Trigonal Cd6HgS7 from first principles

This crystal was built from Cd6ZnTe7 (R3m; itself made from CdTe by substitution) by replacing Zn by Hg, then replacing Te by S.

Method
Structure relaxed by r2SCAN in the program VASP. Also run on that structure: the hybrid HSE06 (VASP). Relaxed separately: PBEsol (VASP).

Computing times, on virtual CPUs of a shared AMD EPYC server
Method | k-points | One run
r2SCAN (VASP) | 7×7×7 | 4.2 min on 16 CPUs
PBEsol (VASP) | 7×7×7 | 2.7 min on 8 CPUs
HSE06 (VASP) | 4×4×4 | 44 min on 16 CPUs
One run is the wall time to compute the 14-atom cell from scratch, at fixed geometry with those k-points, plus any analysis of its bands, orbitals and charges, which differs between methods. Semilocal runs correct the energies, forces and stresses of HSE06 (VASP) for a coarse k-mesh, and a single run's time leaves them out.

Spin-orbit coupling is left out of the properties listed below, though the crystal holds Hg. The formation energy's elemental references include the S8 molecule. The HSE06 k-mesh is coarse, which can put its gap about 0.05 eV off.

Structure
Trigonal, R3m (No. 160, hexagonal axes), with a = 4.167 Å, c = 71.382 Å
Hg 3a (0, 0, 0.1427)
Cd 3a (0, 0, 0.0000), 3a (0, 0, 0.2858), 3a (0, 0, 0.5716), 3a (0, 0, 0.8575), 3a (0, 0, 0.4284), 3a (0, 0, 0.7142)
S 3a (0, 0, 0.9643), 3a (0, 0, 0.2501), 3a (0, 0, 0.5359), 3a (0, 0, 0.8218), 3a (0, 0, 0.1068), 3a (0, 0, 0.3927), 3a (0, 0, 0.6785)

Stability
At 0 K, the machine-learned potential PET-OMAD-S+D3(BJ) finds no imaginary vibration in a supercell of 56 atoms.

Properties
Property | Method and value
Band gap (eV) | r2SCAN gives 1.00, HSE06 gives 1.60, PBEsol gives 0.56
Formation energy (eV/atom) | r2SCAN gives −0.709, PBEsol gives −0.555
Volume per atom (Å³) | r2SCAN gives 25.56, PBEsol gives 24.91
Harmonic-mean electron mass (m_e) | r2SCAN gives 0.129, PBEsol gives 0.083
Harmonic-mean hole mass (m_e) | r2SCAN gives 0.37, PBEsol gives 0.26

In r2SCAN the gap is direct; the valence edge is mainly S p; the conduction edge is mainly S s, Cd s and Hg s.